Computed properties of Hf5TiFe4Ni2 (I4/mmm)

Hf5TiFe4Ni2 was built from Hf3Fe2Ni (P4/mmm) by replacing 16.7% of the Hf by Ti in an ordered pattern.

How was it computed?
Structure relaxed by r2SCAN in a DFT program. Relaxed separately: PBEsol and the machine-learned potential PET-OMat-S.

Computing times, on virtual CPUs of a shared AMD EPYC server
Method | k-points | One run
r2SCAN | 7×7×7 | 80 s on 1 CPU
PBEsol | 7×7×7 | 58 s on 1 CPU
r2SCAN+rVV10 | 7×7×7 | 93 s on 2 CPUs
PET-OMat-S | n/a | under 1 s on 1 CPU
One run is the wall time to compute the 12-atom cell from scratch, at fixed geometry with those k-points, plus any analysis of its bands, orbitals and charges, which differs between methods.

The properties listed below are for a state with no moment on Fe or Ni. The density of states is a broadened average over interpolated bands, and can be 20% or more from the value at the Fermi level itself.

Where are the atoms?
{"space_group": "I4/mmm (No. 139)", "abc_angstrom": [4.345, 4.345, 19.07], "angles": [90, 90, 90], "sites": [["Fe", "8g", 0, 0.5, 0.0795], ["Ni", "4d", 0, 0.5, 0.25], ["Ti", "2a", 0, 0, 0], ["Hf", "2b", 0, 0, 0.5], ["Hf", "4e", 0, 0, 0.1622], ["Hf", "4e", 0, 0, 0.3358]]}

What does the calculation predict?
Property | Method and value
Formation energy (eV/atom) | r2SCAN gives −0.187, PBEsol gives −0.360, PET-OMat-S gives −0.354
Volume per atom (Å³) | r2SCAN gives 15.00, PBEsol gives 14.69, PET-OMat-S gives 15.20
Bulk modulus (GPa) | PBEsol gives 180, PET-OMat-S gives 154
Density of states within 0.4 eV of E_F (states/eV per atom) | r2SCAN gives 0.66, PBEsol gives 0.76
Shear modulus (GPa) | PBEsol gives 63, PET-OMat-S gives 57

It has no band gap in r2SCAN, and the states at the Fermi level are mainly Hf d, Fe d and Ni d.

What is known of its stability?
At 0 K, r2SCAN finds no imaginary vibration at the zone centre. Its r2SCAN energy of mixing from Hf3Fe2Ni and Ti3Fe2Ni in the P4/mmm structure is +12 meV/atom.